Relaxed structures: RuZr5N5

A uniaxial stress strained RuZr5N5 along [100]. Positive strain is tensile. Indices refer to the conventional cell of the ordered crystal (C2/m). The atoms and the rest of the lattice relaxed, so that the only stress is the imposed one.

RuZr5N5 (C2/m), -1.5% uniaxial strain along [100], relaxed in r2SCAN (VASP):
{"group": "C2/m", "cell": {"a": 9.912, "b": 4.65, "c": 6.437, "beta": 108.67}, "sites": [["N", "2b", 0, 0.5, 0], ["N", "4i", 0.1689, 0, 0.3361], ["N", "4i", 0.1699, 0, 0.8334], ["Ru", "2a", 0, 0, 0], ["Zr", "2c", 0, 0, 0.5], ["Zr", "4i", 0.1621, 0.5, 0.3264], ["Zr", "4i", 0.1725, 0.5, 0.8432]]}

RuZr5N5 (C2/m), -1.5% uniaxial strain along [100], relaxed in PBEsol (VASP):
{"group": "C2/m", "cell": {"a": 9.82, "b": 4.614, "c": 6.39, "beta": 108.81}, "sites": [["N", "2b", 0, 0.5, 0], ["N", "4i", 0.1675, 0, 0.3345], ["N", "4i", 0.1681, 0, 0.8342], ["Ru", "2a", 0, 0, 0], ["Zr", "2c", 0, 0, 0.5], ["Zr", "4i", 0.1641, 0.5, 0.3255], ["Zr", "4i", 0.172, 0.5, 0.8432]]}

RuZr5N5 (C2/m), +1.5% uniaxial strain along [100], relaxed in r2SCAN (VASP):
{"group": "C2/m", "cell": {"a": 10.214, "b": 4.581, "c": 6.406, "beta": 109.29}, "sites": [["N", "2b", 0, 0.5, 0], ["N", "4i", 0.169, 0, 0.3335], ["N", "4i", 0.1698, 0, 0.8342], ["Ru", "2a", 0, 0, 0], ["Zr", "2c", 0, 0, 0.5], ["Zr", "4i", 0.1646, 0.5, 0.3241], ["Zr", "4i", 0.1695, 0.5, 0.8394]]}

RuZr5N5 (C2/m), +1.5% uniaxial strain along [100], relaxed in PBEsol (VASP):
{"group": "C2/m", "cell": {"a": 10.119, "b": 4.561, "c": 6.336, "beta": 109.26}, "sites": [["N", "2b", 0, 0.5, 0], ["N", "4i", 0.1674, 0, 0.3326], ["N", "4i", 0.1683, 0, 0.8346], ["Ru", "2a", 0, 0, 0], ["Zr", "2c", 0, 0, 0.5], ["Zr", "4i", 0.1659, 0.5, 0.3242], ["Zr", "4i", 0.1692, 0.5, 0.8398]]}

RuZr5N5 (C2/m), +3% uniaxial strain along [100], relaxed in r2SCAN (VASP):
{"group": "C2/m", "cell": {"a": 10.365, "b": 4.548, "c": 6.396, "beta": 109.46}, "sites": [["N", "2b", 0, 0.5, 0], ["N", "4i", 0.1692, 0, 0.3326], ["N", "4i", 0.1696, 0, 0.8342], ["Ru", "2a", 0, 0, 0], ["Zr", "2c", 0, 0, 0.5], ["Zr", "4i", 0.1643, 0.5, 0.3227], ["Zr", "4i", 0.1689, 0.5, 0.8388]]}

RuZr5N5 (C2/m), +3% uniaxial strain along [100], relaxed in PBEsol (VASP):
{"group": "C2/m", "cell": {"a": 10.269, "b": 4.534, "c": 6.316, "beta": 109.43}, "sites": [["N", "2b", 0, 0.5, 0], ["N", "4i", 0.1676, 0, 0.3318], ["N", "4i", 0.1682, 0, 0.8347], ["Ru", "2a", 0, 0, 0], ["Zr", "2c", 0, 0, 0.5], ["Zr", "4i", 0.1661, 0.5, 0.3233], ["Zr", "4i", 0.1684, 0.5, 0.839]]}

RuZr5N5 (C2/m), +3% uniaxial strain along [100], other dimensions held, relaxed in r2SCAN (VASP):
{"group": "C2/m", "cell": {"a": 10.365, "b": 4.618, "c": 6.438, "beta": 109.55}, "sites": [["N", "2b", 0, 0.5, 0], ["N", "4i", 0.1694, 0, 0.3333], ["N", "4i", 0.1705, 0, 0.8338], ["Ru", "2a", 0, 0, 0], ["Zr", "2c", 0, 0, 0.5], ["Zr", "4i", 0.1648, 0.5, 0.3231], ["Zr", "4i", 0.1699, 0.5, 0.8393]]}

RuZr5N5 (C2/m), +3% uniaxial strain along [100], other dimensions held, relaxed in PBEsol (VASP):
{"group": "C2/m", "cell": {"a": 10.269, "b": 4.589, "c": 6.381, "beta": 109.58}, "sites": [["N", "2b", 0, 0.5, 0], ["N", "4i", 0.1678, 0, 0.3324], ["N", "4i", 0.169, 0, 0.8341], ["Ru", "2a", 0, 0, 0], ["Zr", "2c", 0, 0, 0.5], ["Zr", "4i", 0.1662, 0.5, 0.323], ["Zr", "4i", 0.1697, 0.5, 0.8402]]}
